Relaxed structures: CuAlS2

Shear strain was applied to CuAlS2 between [100] and [001]. The strain is the decrease of the right angle between them, in hundredths of a radian. Only the atoms relaxed in the strained cells.

CuAlS2 (I-42d), +2.25% shear strain between [100] and [001], relaxed in HSE06 (VASP):
{"group": "C2", "cell": {"a": 11.628, "b": 5.33, "c": 5.33, "beta": 115.99}, "sites": [["Al", "4c", 0.125, 0.6258, 0.8738], ["Cu", "4c", 0.125, 0.1287, 0.376], ["S", "2a", 0, 0.3843, 0], ["S", "2b", 0, 0.8611, 0.5], ["S", "4c", 0.2491, 0.8727, 0.2376]]}

CuAlS2 (I-42d), +2.25% shear strain between [100] and [001], relaxed in PBEsol (GPAW):
{"group": "C2", "cell": {"a": 11.624, "b": 5.269, "c": 5.27, "beta": 115.66}, "sites": [["Al", "4c", 0.125, 0.6261, 0.8737], ["Cu", "4c", 0.125, 0.1286, 0.3751], ["S", "2a", 0, 0.3756, 0], ["S", "2b", 0, 0.8705, 0.5], ["S", "4c", 0.2494, 0.8722, 0.247]]}

CuAlS2 (I-42d), +2.25% shear strain between [100] and [001], relaxed in r2SCAN (VASP):
{"group": "C2", "cell": {"a": 11.622, "b": 5.293, "c": 5.293, "beta": 115.8}, "sites": [["Al", "4c", 0.125, 0.626, 0.8737], ["Cu", "4c", 0.1249, 0.1286, 0.3754], ["S", "2a", 0, 0.3804, 0], ["S", "2b", 0, 0.8655, 0.5], ["S", "4c", 0.2493, 0.8724, 0.242]]}

CuAlS2 (I-42d), +4.5% shear strain between [100] and [001], relaxed in HSE06 (VASP):
{"group": "C2", "cell": {"a": 11.522, "b": 5.33, "c": 5.331, "beta": 114.95}, "sites": [["Al", "4c", 0.1251, 0.6266, 0.8726], ["Cu", "4c", 0.1248, 0.1326, 0.377], ["S", "2a", 0, 0.3821, 0], ["S", "2b", 0, 0.8587, 0.5], ["S", "4c", 0.2482, 0.8704, 0.2368]]}

CuAlS2 (I-42d), +4.5% shear strain between [100] and [001], relaxed in PBEsol (GPAW):
{"group": "C2", "cell": {"a": 11.519, "b": 5.269, "c": 5.271, "beta": 114.62}, "sites": [["Al", "4c", 0.1251, 0.6272, 0.8724], ["Cu", "4c", 0.1249, 0.1323, 0.3752], ["S", "2a", 0, 0.3737, 0], ["S", "2b", 0, 0.8683, 0.5], ["S", "4c", 0.2488, 0.8694, 0.2465]]}

CuAlS2 (I-42d), +4.5% shear strain between [100] and [001], relaxed in r2SCAN (VASP):
{"group": "C2", "cell": {"a": 11.516, "b": 5.293, "c": 5.294, "beta": 114.76}, "sites": [["Al", "4c", 0.1251, 0.6269, 0.8725], ["Cu", "4c", 0.1249, 0.1324, 0.3762], ["S", "2a", 0, 0.3783, 0], ["S", "2b", 0, 0.8632, 0.5], ["S", "4c", 0.2485, 0.87, 0.2413]]}

CuAlS2 (I-42d), +6.75% shear strain between [100] and [001], relaxed in HSE06 (VASP):
{"group": "C2", "cell": {"a": 11.416, "b": 5.33, "c": 5.333, "beta": 113.91}, "sites": [["Al", "4c", 0.1252, 0.6274, 0.8715], ["Cu", "4c", 0.1247, 0.1364, 0.3782], ["S", "2a", 0, 0.38, 0], ["S", "2b", 0, 0.8561, 0.5], ["S", "4c", 0.2472, 0.8682, 0.236]]}

CuAlS2 (I-42d), +6.75% shear strain between [100] and [001], relaxed in PBEsol (GPAW):
{"group": "C2", "cell": {"a": 11.415, "b": 5.269, "c": 5.272, "beta": 113.58}, "sites": [["Al", "4c", 0.1253, 0.6284, 0.8712], ["Cu", "4c", 0.1247, 0.1359, 0.3751], ["S", "2a", 0, 0.3721, 0], ["S", "2b", 0, 0.8662, 0.5], ["S", "4c", 0.2482, 0.8666, 0.2461]]}

CuAlS2 (I-42d), +6.75% shear strain between [100] and [001], relaxed in r2SCAN (VASP):
{"group": "C2", "cell": {"a": 11.412, "b": 5.293, "c": 5.296, "beta": 113.72}, "sites": [["Al", "4c", 0.1253, 0.6279, 0.8713], ["Cu", "4c", 0.1247, 0.136, 0.3763], ["S", "2a", 0, 0.3766, 0], ["S", "2b", 0, 0.8609, 0.5], ["S", "4c", 0.2478, 0.8673, 0.2408]]}
